Trigonal In4Al2N3As3 from first principles

The starting structure is that of InN (P6_3mc), with 1/2 of the N replaced by As and 1/3 of the In replaced by Al in one ordered arrangement.

We optimised the atoms and lattice with plane-wave PBEsol in VASP, keeping the symmetry. For comparison we relaxed it with the machine-learned potential SevenNet-l3i5.

Computing times, on virtual CPUs of a shared server
Method | k-points | One run
PBEsol (VASP) | 9×9×2 | 3 min on 2 CPUs
LAK (VASP) | 9×9×2 | 42 min on 2 CPUs
SevenNet-l3i5 | n/a | under 1 s on 1 CPU
One run is the wall time to compute the 12-atom cell from scratch, at fixed geometry with those k-points, plus any analysis of its bands, orbitals and charges, which differs between methods.

A machine-learned potential finds that this structure, once disturbed, distorts and gains at least 68 meV per atom. The density of states is a broadened average over interpolated bands, and can be 20% or more from the value at the Fermi level itself.

Property | Method and value
Formation energy (eV/atom) | PBEsol gives −0.029, SevenNet-l3i5 gives −0.019
Volume per atom (Å³) | PBEsol gives 19.41, SevenNet-l3i5 gives 20.08
Bulk modulus (GPa) | SevenNet-l3i5 gives 76
Density of states within 0.4 eV of E_F (states/eV per atom) | PBEsol gives 0.12

It has no band gap in PBEsol.

At 0 K, SevenNet-l3i5 finds it unstable, with imaginary vibration in a supercell of 48 atoms (down to 132i cm⁻¹).

The crystal is trigonal, P3m1 (No. 156), with a = 3.767 Å, c = 18.961 Å. Its sites are N 1a (0, 0, 0.1072), 1b (1/3, 2/3, 0.9661), 1a (0, 0, 0.8209); Al 1b (1/3, 2/3, 0.1244), 1b (1/3, 2/3, 0.5111); As 1b (1/3, 2/3, 0.2560), 1b (1/3, 2/3, 0.6393), 1a (0, 0, 0.4606); In 1a (0, 0, 0.9924), 1a (0, 0, 0.3239), 1b (1/3, 2/3, 0.8507), 1a (0, 0, 0.7073).